Tetragonal WFeZn2 from first principles

WFeZn2 was derived from CrFeZn2 (P4/mmm; itself made from MnZn by substitution) by replacing Cr by W.

Method
VASP relaxed the cell in PBEsol, with PBE PAW potentials (Fe, Zn, W_sv), a 500 eV cutoff, Gaussian smearing of 0.1 eV. That geometry also served for r2SCAN (VASP). A copy was also relaxed with the machine-learned potential PET-OMat-S.

Computing times, on virtual CPUs of a shared server
Method | k-points | One run
PBEsol (VASP) | 12×12×6 | 3.1 min on 1 CPU
r2SCAN (VASP) | 12×12×6 | 5 min on 6 CPUs
PET-OMat-S | n/a | under 1 s on 1 CPU
One run is the wall time to compute the 4-atom cell from scratch, at fixed geometry with those k-points, plus any analysis of its bands, orbitals and charges, which differs between methods.

The cell's proportions changed by 62% as it relaxed. The density of states is a broadened average over interpolated bands, and can be 20% or more from the value at the Fermi level itself. The Fermi velocity is from interpolated bands, which at times puts it 10 to 20% too low. Bulk WFeZn2 was computed with parallel spins. At its relaxed geometry under PBEsol, the lower of two antiparallel starts ends within 15 meV per magnetic atom, so the true order is left open.

Properties
Formation energy (eV/atom): PBEsol gives 0.176, PET-OMat-S gives 0.169
Spin moment per atom (μB): PBEsol gives 0.65, r2SCAN gives 0.71
Volume per atom (Å³): PBEsol gives 13.48, PET-OMat-S gives 14.07
Density of states at E_F (states/eV per atom): PBEsol gives 0.48, r2SCAN gives 0.41
Mean Fermi velocity (10⁵ m/s): PBEsol gives 4.7, r2SCAN gives 5.3

It has no band gap in PBEsol, and the states at the Fermi level are mainly Fe d and W d.

Stability
At 0 K, PET-OMat-S finds almost no stiffness against one strain. In PBEsol it is unstable against its elements.

Structure
The crystal is tetragonal, P4/mmm (No. 123), with a = 2.610 Å, c = 7.916 Å. Its sites are W 1a (0, 0, 0); Fe 1b (0, 0, 1/2); Zn 2h (1/2, 1/2, 0.266).